Computed properties of Ba2HfZrS6 (P-3m1)

Ba2HfZrS6 was derived from Ba2HfZrSe6 (P-3m1; itself made from BaZrSe3 by substitution) by replacing Se by S.

Structure relaxed by PBE in the program GPAW. Relaxed separately: the machine-learned potential PET-MAD-S 1.6.

Computing times, on virtual CPUs of a shared server
Method | k-points | One run
PBE (GPAW) | 5×5×5 | 3.2 min on 2 CPUs
PET-MAD-S 1.6 | n/a | under 1 s on 1 CPU
One run is the wall time to compute the 10-atom cell from scratch, at fixed geometry with those k-points, plus any analysis of its bands, orbitals and charges, which differs between methods.

A machine-learned potential finds that this structure, once disturbed, distorts and gains at least 25 meV per atom. The formation energy's elemental references include the S8 molecule.

Method | Band gap (eV) | Formation energy (eV/atom) | Volume per atom (Å³)
PBE | 0.07 | −1.803 | 25.87
PET-MAD-S 1.6 | n/a | −2.116 | 25.61

The PBE gap is so narrow that the bands may be crossed or inverted.

At 0 K, PET-MAD-S 1.6 finds it unstable against strain.

{"space_group": "P-3m1 (No. 164)", "abc_angstrom": [6.924, 6.924, 6.23], "angles": [90, 90, 120], "sites": [["S", "6i", 0.1689, 0.3379, 0.2524], ["Zr", "1a", 0, 0, 0], ["Ba", "2d", 0.6667, 0.3333, 0.268], ["Hf", "1b", 0, 0, 0.5]]}